Relaxed structures: Cs6Y6Zn6BiSe17

A second Bi atom was put on Se sites at different distances from the first, in Bi-doped CsYZnSe3. All runs used one cell of 36 atoms, in which the atoms and the lattice relaxed.

Cs6Y6Zn6BiSe17 (Amm2), relaxed in r2SCAN:
{"group": "Amm2", "cell": {"a": 10.967, "b": 12.535, "c": 16.358}, "sites": [["Bi", "2b", 0.5, 0, 0.253], ["Cs", "2a", 0, 0, 0.0778], ["Cs", "2b", 0.5, 0, 0.5919], ["Cs", "4d", 0, 0.1685, 0.579], ["Cs", "4e", 0.5, 0.1776, 0.0778], ["Se", "2a", 0, 0, 0.3931], ["Se", "4c", 0.1889, 0, 0.7199], ["Se", "4c", 0.3107, 0, 0.9478], ["Se", "4d", 0, 0.1663, 0.8893], ["Se", "4e", 0.5, 0.1652, 0.7795], ["Se", "8f", 0.1883, 0.1638, 0.2221], ["Se", "8f", 0.3112, 0.1675, 0.4487], ["Y", "4c", 0.2445, 0, 0.3409], ["Y", "8f", 0.2513, 0.1662, 0.8342], ["Zn", "2a", 0, 0, 0.7974], ["Zn", "2b", 0.5, 0, 0.8691], ["Zn", "4d", 0, 0.1681, 0.2994], ["Zn", "4e", 0.5, 0.16, 0.3653]]}

Cs6Y6Zn6BiSe17 (Amm2), relaxed in PBEsol:
{"group": "Amm2", "cell": {"a": 10.785, "b": 12.363, "c": 16.123}, "sites": [["Bi", "2b", 0.5, 0, 0.2501], ["Cs", "2a", 0, 0, 0.0798], ["Cs", "2b", 0.5, 0, 0.5901], ["Cs", "4d", 0, 0.1686, 0.581], ["Cs", "4e", 0.5, 0.1767, 0.0756], ["Se", "2a", 0, 0, 0.3963], ["Se", "4c", 0.1893, 0, 0.7184], ["Se", "4c", 0.3104, 0, 0.9486], ["Se", "4d", 0, 0.1664, 0.8925], ["Se", "4e", 0.5, 0.1662, 0.7759], ["Se", "8f", 0.1892, 0.1631, 0.2209], ["Se", "8f", 0.3104, 0.168, 0.4502], ["Y", "4c", 0.2456, 0, 0.3411], ["Y", "8f", 0.2511, 0.1663, 0.8339], ["Zn", "2a", 0, 0, 0.7995], ["Zn", "2b", 0.5, 0, 0.8663], ["Zn", "4d", 0, 0.1674, 0.3013], ["Zn", "4e", 0.5, 0.1604, 0.3645]]}

Cs6Y6Zn6BiSe17 (Amm2), relaxed in r2SCAN+D3(BJ)-ATM:
{"group": "Amm2", "cell": {"a": 10.906, "b": 12.467, "c": 16.181}, "sites": [["Bi", "2b", 0.5, 0, 0.2529], ["Cs", "2a", 0, 0, 0.077], ["Cs", "2b", 0.5, 0, 0.5924], ["Cs", "4d", 0, 0.1686, 0.5783], ["Cs", "4e", 0.5, 0.1784, 0.079], ["Se", "2a", 0, 0, 0.3931], ["Se", "4c", 0.1897, 0, 0.7183], ["Se", "4c", 0.3099, 0, 0.9496], ["Se", "4d", 0, 0.1663, 0.8894], ["Se", "4e", 0.5, 0.1653, 0.7793], ["Se", "8f", 0.1893, 0.1638, 0.2204], ["Se", "8f", 0.3101, 0.1675, 0.4503], ["Y", "4c", 0.2449, 0, 0.3407], ["Y", "8f", 0.2512, 0.1662, 0.8342], ["Zn", "2a", 0, 0, 0.7965], ["Zn", "2b", 0.5, 0, 0.8702], ["Zn", "4d", 0, 0.1679, 0.2982], ["Zn", "4e", 0.5, 0.16, 0.3665]]}

Cs3Y3Zn3BiSe8 (P1), close pair, relaxed in r2SCAN:
36
Lattice="-6.2784 8.2112 0.0376 6.2869 8.2182 0.2506 -0.1853 -0.1911 -10.9708" pbc="T T T"
Y -2.402 7.941 -10.809
Y 1.868 7.979 -10.72
Se -4.401 9.879 -10.291
Se 3.967 9.877 -10.182
Se -0.313 9.741 -10.038
Cs 1.792 12.096 -8.431
Cs -0.045 3.91 -8.34
Zn -4.292 8.672 -8.156
Zn 4.023 8.689 -8.051
Cs -2.229 12.359 -8.075
Se 1.948 7.185 -7.95
Se -0.201 15.462 -7.979
Zn -0.185 8.579 -7.884
Bi -2.38 6.757 -7.734
Se -4.287 10.085 -6.106
Se 0.037 10.148 -5.992
Se 4.062 10.061 -6.034
Y -0.135 0.039 -5.569
Bi -4.107 5.966 -5.229
Y 2.065 8.19 -5.234
Y -2.022 8.526 -5.173
Se 4.15 6.33 -4.563
Se -0.053 6.444 -4.558
Zn -4.116 7.539 -2.898
Se 0.001 0.813 -2.808
Cs -2.002 3.904 -2.632
Cs 2.031 4.013 -2.592
Zn 0.009 7.631 -2.485
Zn 4.169 7.592 -2.494
Se 2.086 9.111 -2.48
Se -2.118 9.158 -2.478
Cs -0.046 12.153 -2.42
Se -4.234 6.309 -0.772
Se -0.054 6.317 -0.439
Se 4.155 6.317 -0.421
Y 6.26 8.209 0.205

Cs3Y3Zn3BiSe8 (P1), close pair, relaxed in PBEsol:
36
Lattice="-6.1862 8.0794 0.0694 6.1959 8.0883 0.2672 -0.172 -0.2232 -10.8071" pbc="T T T"
Y -2.348 7.766 -10.596
Y 1.855 7.812 -10.534
Se -4.323 9.705 -10.122
Se 3.925 9.702 -10.019
Se -0.289 9.581 -9.886
Cs -0.04 3.782 -8.252
Cs 1.787 11.855 -8.283
Zn -4.226 8.479 -8.006
Cs -2.187 12.097 -7.962
Zn 3.969 8.488 -7.908
Se 1.923 6.99 -7.798
Se -0.181 15.134 -7.787
Zn -0.171 8.405 -7.747
Bi -2.317 6.574 -7.584
Se -4.217 9.928 -5.994
Se 4 9.914 -5.934
Se 0.047 9.995 -5.883
Y -0.133 0.04 -5.479
Bi -4.052 5.832 -5.116
Y 2.038 8.045 -5.129
Y -1.993 8.38 -5.065
Se 4.105 6.198 -4.469
Se -0.062 6.307 -4.468
Se 0.01 0.849 -2.757
Zn -4.062 7.428 -2.821
Cs -1.971 3.867 -2.544
Cs 2.006 3.98 -2.527
Zn 0 7.535 -2.42
Zn 4.114 7.499 -2.43
Se -2.093 9.044 -2.399
Se 2.058 9.009 -2.419
Cs -0.045 11.974 -2.336
Se -4.17 6.176 -0.718
Se -0.049 6.186 -0.398
Se 4.098 6.186 -0.386
Y 6.174 8.068 0.231

Cs3Y3Zn3BiSe8 (P1), close pair, relaxed in r2SCAN+D3(BJ)-ATM:
36
Lattice="-6.244 8.1214 0.0296 6.2513 8.1273 0.2385 -0.1814 -0.1765 -10.9153" pbc="T T T"
Y -2.384 7.855 -10.751
Y 1.862 7.9 -10.677
Se -4.37 9.806 -10.252
Se 3.95 9.804 -10.145
Se -0.31 9.665 -10.008
Cs 1.769 11.989 -8.413
Cs -0.032 3.893 -8.293
Zn -4.267 8.605 -8.12
Cs -2.216 12.235 -8.052
Zn 4.002 8.619 -8.018
Se -0.197 15.296 -7.954
Se 1.939 7.11 -7.919
Zn -0.183 8.509 -7.855
Bi -2.365 6.688 -7.705
Se -4.264 10.012 -6.067
Se 4.04 9.988 -6.003
Se 0.037 10.073 -5.962
Y -0.133 0.047 -5.538
Bi -4.086 5.879 -5.218
Y 2.054 8.108 -5.217
Y -2.014 8.444 -5.154
Se 4.129 6.239 -4.562
Se -0.054 6.354 -4.556
Zn -4.092 7.444 -2.891
Se 0.004 0.812 -2.79
Cs -1.988 3.856 -2.627
Cs 2.018 3.958 -2.595
Zn 0.005 7.536 -2.482
Zn 4.146 7.497 -2.493
Se 2.075 9.02 -2.477
Se -2.108 9.061 -2.466
Cs -0.046 12.017 -2.434
Se -4.212 6.213 -0.77
Se -0.051 6.218 -0.442
Se 4.133 6.221 -0.425
Y 6.227 8.118 0.196

Cs3Y3Zn3BiSe8 (Cm), middle pair, relaxed in r2SCAN:
{"group": "Cm", "cell": {"a": 16.376, "b": 12.421, "c": 11.11, "beta": 91.6}, "sites": [["Bi", "2a", 0.0914, 0.5, 0.2381], ["Bi", "2a", 0.3113, 0, 0.0533], ["Cs", "2a", 0.4108, 0, 0.7308], ["Cs", "2a", 0.4222, 0.5, 0.2531], ["Cs", "4b", 0.4086, 0.3305, 0.7446], ["Cs", "4b", 0.4205, 0.1816, 0.2903], ["Se", "2a", 0.0494, 0, 0.9318], ["Se", "2a", 0.0497, 0, 0.557], ["Se", "2a", 0.224, 0.5, 0.7488], ["Se", "2a", 0.2795, 0, 0.4469], ["Se", "4b", 0.0522, 0.3325, 0.5608], ["Se", "4b", 0.055, 0.3388, 0.9308], ["Se", "4b", 0.1147, 0.1622, 0.2464], ["Se", "4b", 0.2197, 0.165, 0.7517], ["Se", "4b", 0.2783, 0.3338, 0.444], ["Se", "4b", 0.2836, 0.3203, 0.0664], ["Y", "2a", 0.1662, 0.5, 0.5009], ["Y", "2a", 0.1758, 0.5, 0.9945], ["Y", "4b", 0.1594, 0.1687, 0.9969], ["Y", "4b", 0.1652, 0.1654, 0.4984], ["Zn", "2a", 0.1278, 0, 0.7469], ["Zn", "2a", 0.2122, 0, 0.2441], ["Zn", "4b", 0.1318, 0.332, 0.7476], ["Zn", "4b", 0.2007, 0.3351, 0.2491]]}

Cs3Y3Zn3BiSe8 (Cm), middle pair, relaxed in PBEsol:
{"group": "Cm", "cell": {"a": 16.169, "b": 12.268, "c": 10.881, "beta": 92.27}, "sites": [["Bi", "2a", 0.0833, 0.5, 0.2342], ["Bi", "2a", 0.3108, 0, 0.0513], ["Cs", "2a", 0.4126, 0, 0.7309], ["Cs", "2a", 0.4214, 0.5, 0.2585], ["Cs", "4b", 0.4117, 0.3307, 0.7439], ["Cs", "4b", 0.4157, 0.1821, 0.29], ["Se", "2a", 0.0486, 0, 0.5561], ["Se", "2a", 0.0501, 0, 0.9319], ["Se", "2a", 0.2277, 0.5, 0.7481], ["Se", "2a", 0.2798, 0, 0.4465], ["Se", "4b", 0.0507, 0.3334, 0.558], ["Se", "4b", 0.0553, 0.3401, 0.9312], ["Se", "4b", 0.1105, 0.1639, 0.2453], ["Se", "4b", 0.224, 0.1657, 0.7525], ["Se", "4b", 0.2789, 0.3343, 0.4468], ["Se", "4b", 0.2855, 0.3247, 0.0694], ["Y", "2a", 0.166, 0.5, 0.4994], ["Y", "2a", 0.1782, 0.5, 0.9939], ["Y", "4b", 0.1621, 0.1687, 0.9984], ["Y", "4b", 0.1647, 0.1654, 0.4978], ["Zn", "2a", 0.1311, 0, 0.7479], ["Zn", "2a", 0.2081, 0, 0.2415], ["Zn", "4b", 0.1344, 0.3323, 0.7472], ["Zn", "4b", 0.1978, 0.3376, 0.2495]]}

Cs3Y3Zn3BiSe8 (Cm), middle pair, relaxed in r2SCAN+D3(BJ)-ATM:
{"group": "Cm", "cell": {"a": 16.205, "b": 12.348, "c": 11.052, "beta": 91.4}, "sites": [["Bi", "2a", 0.0916, 0.5, 0.2383], ["Bi", "2a", 0.3128, 0, 0.0517], ["Cs", "2a", 0.4102, 0, 0.7299], ["Cs", "2a", 0.4227, 0.5, 0.2526], ["Cs", "4b", 0.4079, 0.3301, 0.7453], ["Cs", "4b", 0.4215, 0.1822, 0.2884], ["Se", "2a", 0.047, 0, 0.9333], ["Se", "2a", 0.048, 0, 0.5568], ["Se", "2a", 0.2242, 0.5, 0.7486], ["Se", "2a", 0.2813, 0, 0.4469], ["Se", "4b", 0.0508, 0.3324, 0.5605], ["Se", "4b", 0.0532, 0.3391, 0.9323], ["Se", "4b", 0.1146, 0.1621, 0.2469], ["Se", "4b", 0.2197, 0.1648, 0.7519], ["Se", "4b", 0.2801, 0.3337, 0.4447], ["Se", "4b", 0.2854, 0.3192, 0.0649], ["Y", "2a", 0.1663, 0.5, 0.5006], ["Y", "2a", 0.1762, 0.5, 0.9946], ["Y", "4b", 0.1589, 0.1684, 0.9971], ["Y", "4b", 0.1653, 0.1653, 0.4987], ["Zn", "2a", 0.1263, 0, 0.7473], ["Zn", "2a", 0.2132, 0, 0.2439], ["Zn", "4b", 0.1307, 0.3322, 0.748], ["Zn", "4b", 0.202, 0.3351, 0.2491]]}

Cs3Y3Zn3BiSe8 (Cmcm), far pair, relaxed in r2SCAN:
{"group": "Cmcm", "cell": {"a": 12.466, "b": 16.654, "c": 11.046}, "sites": [["Bi", "4c", 0, 0.4195, 0.75], ["Cs", "4c", 0, 0.2437, 0.25], ["Cs", "8g", 0.1761, 0.2422, 0.75], ["Se", "8f", 0, 0.1116, 0.5626], ["Se", "8g", 0.1664, 0.0551, 0.25], ["Se", "16h", 0.1664, 0.3883, 0.063], ["Y", "4b", 0, 0.5, 0], ["Y", "8e", 0.1667, 0, 0], ["Zn", "4c", 0, 0.0338, 0.75], ["Zn", "8g", 0.1622, 0.4672, 0.25]]}

Cs3Y3Zn3BiSe8 (Cmcm), far pair, relaxed in PBEsol:
{"group": "Cmcm", "cell": {"a": 12.278, "b": 16.439, "c": 10.861}, "sites": [["Bi", "4c", 0, 0.4162, 0.75], ["Cs", "4c", 0, 0.2459, 0.25], ["Cs", "8g", 0.1756, 0.2398, 0.75], ["Se", "8f", 0, 0.1127, 0.5623], ["Se", "8g", 0.1672, 0.0583, 0.25], ["Se", "16h", 0.1661, 0.3869, 0.0621], ["Y", "4b", 0, 0.5, 0], ["Y", "8e", 0.1668, 0, 0], ["Zn", "4c", 0, 0.0314, 0.75], ["Zn", "8g", 0.1619, 0.4684, 0.25]]}

Cs3Y3Zn3BiSe8 (Cmcm), far pair, relaxed in r2SCAN+D3(BJ)-ATM:
{"group": "Cmcm", "cell": {"a": 12.399, "b": 16.466, "c": 10.98}, "sites": [["Bi", "4c", 0, 0.4193, 0.75], ["Cs", "4c", 0, 0.2429, 0.25], ["Cs", "8g", 0.1771, 0.2437, 0.75], ["Se", "8f", 0, 0.1135, 0.5617], ["Se", "8g", 0.1665, 0.0553, 0.25], ["Se", "16h", 0.1664, 0.3866, 0.0619], ["Y", "4b", 0, 0.5, 0], ["Y", "8e", 0.1666, 0, 0], ["Zn", "4c", 0, 0.035, 0.75], ["Zn", "8g", 0.1619, 0.466, 0.25]]}
